Relaxed structures: RbFeSe2

In RbFeSe2, every Fe atom was replaced by Cr, Mn, Co or Ni. Each began in the structure of RbFeSe2, and the atoms and the lattice relaxed within its symmetry.

RbFeSe2 (C2/c), spin-polarized, relaxed in PBEsol (VASP):
{"group": "C2/c", "cell": {"a": 7.383, "b": 11.87, "c": 5.451, "beta": 111.7}, "sites": [["Fe", "4e", 0, 0.4995, 0.75], ["Rb", "4e", 0, 0.1391, 0.25], ["Se", "8f", 0.1927, 0.3885, 0.0967]]}
